Relaxed structures: Ir3Cu4Al5

In Ir3Cu4Al5, every Ir atom was replaced by Co or Rh. Each began in the structure of Ir3Cu4Al5, and the atoms and the lattice relaxed within its symmetry.

Co3Cu4Al5 (Cmm2), held on the lattice of Ir3Cu4Al5, spin-polarized, relaxed in PBEsol (VASP):
{"group": "Cmm2", "cell": {"a": 4.582, "b": 8.097, "c": 8.773}, "sites": [["Al", "2a", 0, 0, 0.4011], ["Al", "2b", 0, 0.5, 0.6165], ["Al", "2b", 0, 0.5, 0.9114], ["Al", "4e", 0, 0.3359, 0.2319], ["Co", "2a", 0, 0, 0.1336], ["Co", "4e", 0, 0.1424, 0.7465], ["Cu", "4c", 0.25, 0.25, 0.501], ["Cu", "4c", 0.25, 0.25, 0.9892]]}
